Relaxed structures: Ag12Zn3Sn

One point defect at a time was put into Ag12Zn3Sn: Zn-on-Ag antisite (site 5 of 5); Ar interstitial. The perfect cell has 32 atoms. Its lattice was held, and the atoms relaxed.

Ag12Zn3Sn (P4/mmm), relaxed in r2SCAN:
{"group": "P4/mmm", "cell": {"a": 4.138, "c": 15.938}, "sites": [["Ag", "1a", 0, 0, 0], ["Ag", "1b", 0, 0, 0.5], ["Ag", "2g", 0, 0, 0.2433], ["Ag", "4i", 0, 0.5, 0.1214], ["Ag", "4i", 0, 0.5, 0.3651], ["Sn", "1d", 0.5, 0.5, 0.5], ["Zn", "1c", 0.5, 0.5, 0], ["Zn", "2h", 0.5, 0.5, 0.2432]]}

Ag12Zn3Sn (P4/mmm), relaxed in PBEsol:
{"group": "P4/mmm", "cell": {"a": 4.094, "c": 15.772}, "sites": [["Ag", "1a", 0, 0, 0], ["Ag", "1b", 0, 0, 0.5], ["Ag", "2g", 0, 0, 0.2435], ["Ag", "4i", 0, 0.5, 0.1216], ["Ag", "4i", 0, 0.5, 0.3657], ["Sn", "1d", 0.5, 0.5, 0.5], ["Zn", "1c", 0.5, 0.5, 0], ["Zn", "2h", 0.5, 0.5, 0.2433]]}

A neutral Zn-on-Ag antisite (site 5 of 5) in Ag12Zn3Sn (P4/mmm), 32-atom cell, relaxed in r2SCAN:
32
Lattice="-4.1383 4.1383 0 -4.1383 -4.1383 0 4.1383 0 15.9381" pbc="T T T"
Ag -4.138 0.058 0.012
Zn -6.188 2.069 0.011
Zn -2.089 2.069 0.011
Ag -4.138 4.08 0.012
Ag -4.138 -2.069 1.857
Ag -6.207 0 1.957
Ag -2.069 0 1.957
Ag -4.138 2.069 2.031
Zn -2.068 -2.069 3.877
Ag -4.138 -0.108 3.912
Ag 0 0.108 3.912
Zn -2.07 2.069 3.877
Zn -4.138 -2.069 5.812
Ag -6.207 0 5.82
Ag -2.069 0 5.82
Ag -4.138 2.069 5.766
Sn -2.065 -2.069 7.946
Ag -4.138 -0.024 7.927
Ag 0 0.024 7.927
Sn -2.073 2.069 7.946
Ag 0 -2.069 10.084
Ag -2.069 0 10.113
Ag 2.069 0 10.113
Ag 0 2.069 10.134
Zn -2.056 -2.069 12.068
Ag -4.138 0.032 12.061
Ag 0 -0.032 12.061
Zn -2.082 2.069 12.068
Ag -2.069 0 14.01
Ag 2.069 0 14.01
Ag 0 2.069 13.961
Ag 0 -2.069 14.058

A neutral Zn-on-Ag antisite (site 5 of 5) in Ag12Zn3Sn (P4/mmm), 32-atom cell, relaxed in PBEsol:
32
Lattice="-4.0935 4.0935 0 -4.0935 -4.0935 0 4.0935 0 15.7717" pbc="T T T"
Ag -4.094 0.041 0.009
Zn -6.127 2.047 0.009
Zn -2.06 2.047 0.009
Ag -4.094 4.053 0.009
Ag -4.094 -2.047 1.86
Ag -6.14 0 1.937
Ag -2.047 0 1.937
Ag -4.094 2.047 1.987
Zn -2.034 -2.047 3.836
Zn -2.059 2.047 3.836
Ag -4.094 -0.09 3.872
Ag 0 0.09 3.872
Zn -4.094 -2.047 5.744
Ag -4.094 2.047 5.728
Ag -6.14 0 5.77
Ag -2.047 0 5.77
Ag -4.094 -0.032 7.848
Ag 0 0.032 7.848
Sn -2.032 -2.047 7.873
Sn -2.061 2.047 7.873
Ag 0 -2.047 9.981
Ag -2.047 0 10.001
Ag 2.047 0 10.001
Ag 0 2.047 10.012
Zn -2.039 -2.047 11.938
Ag -4.094 0.02 11.932
Ag 0 -0.02 11.932
Zn -2.055 2.047 11.938
Ag 0 2.047 13.827
Ag 0 -2.047 13.892
Ag -2.047 0 13.861
Ag 2.047 0 13.861

A neutral Ar interstitial in Ag12Zn3Sn (P4/mmm), 32-atom cell, relaxed in r2SCAN:
33
Lattice="-4.1383 4.1383 0 -4.1383 -4.1383 0 4.1383 0 15.9381" pbc="T T T"
Ag -4.298 2.166 1.365
Ag -2.171 0.027 1.641
Ag -6.285 0.185 1.699
Ag -4.199 -1.964 1.948
Zn -2.407 2.205 3.154
Ag -0.191 -0.182 3.456
Ag -4.177 0.444 3.562
Zn -2.169 -2.105 3.679
Ag -4.722 -1.845 4.774
Ag -2.988 1.644 5.752
Ag -2.601 -1.018 6.009
Ag -5.486 0.555 5.992
Ar -0.027 0.024 6.214
Ag -3.869 0.192 8.242
Sn -1.89 2.306 8.197
Sn -1.943 -2.108 8.41
Ag 0.031 -0.022 8.818
Ag 0.037 2.256 10.23
Ag -2.112 0.134 10.433
Ag 2.175 0.067 10.432
Ag 0.042 -2.057 10.585
Zn -2.166 -1.973 12.185
Ag 0.004 0.275 12.165
Zn -1.971 2.174 12.238
Ag -4.146 -0.097 12.283
Ag -0.034 -1.954 13.751
Ag -2.079 0.081 14.002
Ag 2.016 0.128 14.026
Ag -0.021 2.145 14.265
Zn 1.884 -1.973 15.726
Ag -0.05 -3.816 15.785
Ag -0.084 -0.137 15.818
Zn -2.039 -1.964 15.876

A neutral Ar interstitial in Ag12Zn3Sn (P4/mmm), 32-atom cell, relaxed in PBEsol:
33
Lattice="-4.0935 4.0935 0 -4.0935 -4.0935 0 4.0935 0 15.7717" pbc="T T T"
Ag -4.237 2.13 1.373
Ag -2.122 0.008 1.644
Ag -6.221 0.157 1.687
Ag -4.152 -1.979 1.944
Zn -2.367 2.162 3.143
Ag -0.181 -0.213 3.492
Ag -4.116 0.38 3.52
Zn -2.137 -2.115 3.637
Ag -4.682 -1.853 4.789
Ag -3.053 1.721 5.668
Ag -2.534 -0.914 5.874
Ag -5.472 0.539 5.902
Ar -0.039 0.104 6.229
Ag -3.824 0.213 8.121
Sn -1.869 2.306 8.076
Sn -1.934 -2.06 8.268
Ag 0.028 -0.021 8.744
Ag 0.034 2.245 10.106
Ag -2.101 0.133 10.308
Ag 2.165 0.086 10.3
Ag 0.039 -2.037 10.463
Ag 0.007 0.266 12.016
Zn -2.141 -1.952 12.057
Zn -1.947 2.149 12.096
Ag -4.099 -0.092 12.157
Ag -0.028 -1.934 13.618
Ag -2.044 0.075 13.858
Ag 1.991 0.113 13.877
Ag -0.019 2.106 14.107
Ag -0.046 -3.797 15.617
Zn 1.871 -1.966 15.581
Zn -2.009 -1.96 15.709
Ag -0.071 -0.143 15.675
